Computed properties of ScB5N6 (P3m1)

ScB5N6 was modelled from AlB5N6 (P3m1; itself made from BN by substitution) by replacing Al by Sc.

VASP relaxed the cell in PBE, with PBE PAW potentials (B, N, Sc_sv), a 520 eV cutoff, Gaussian smearing of 0.1 eV. A copy was also relaxed with the machine-learned potential MACE-MPA-0.

Computing times, on virtual CPUs of a shared server
Method | k-points | One run
PBE (VASP) | 14×14×3 | 2.8 min on 1 CPU
MACE-MPA-0 | n/a | under 1 s on 1 CPU
One run is the wall time to compute the 12-atom cell from scratch, at fixed geometry with those k-points, plus any analysis of its bands, orbitals and charges, which differs between methods.

A machine-learned potential finds that this structure, once disturbed, distorts and gains at least 79 meV per atom.

data_ScB5N6
_symmetry_space_group_name_H-M 'P3m1'
_symmetry_Int_Tables_number 156
_cell_length_a 2.668
_cell_length_b 2.668
_cell_length_c 13.788
_cell_angle_alpha 90
_cell_angle_beta 90
_cell_angle_gamma 120
loop_
_atom_site_label
_atom_site_fract_x
_atom_site_fract_y
_atom_site_fract_z
B1 0.3333 0.6667 0.3176
B2 0 0 0.1649
B3 0 0 0.4709
B4 0.3333 0.6667 0.0123
B5 0 0 0.8597
N1 0.3333 0.6667 0.2025
N2 0 0 0.0499
N3 0.3333 0.6667 0.5073
N4 0 0 0.3549
N5 0.3333 0.6667 0.8973
N6 0 0 0.7485
Sc1 0.3333 0.6667 0.6644

At 0 K, MACE-MPA-0 finds it unstable against strain.

Band gap (eV): PBE gives 0.90
Formation energy (eV/atom): PBE gives −0.847, MACE-MPA-0 gives −0.963
Volume per atom (Å³): PBE gives 7.08, MACE-MPA-0 gives 7.15
Harmonic-mean electron mass (m_e): PBE gives 1.927
Harmonic-mean hole mass (m_e): PBE gives 0.80

In PBE the gap is indirect; the valence edge is mainly N p; the conduction edge is mainly Sc d. The tight-binding model GFN1-xTB has no result, as it failed a test of convergence.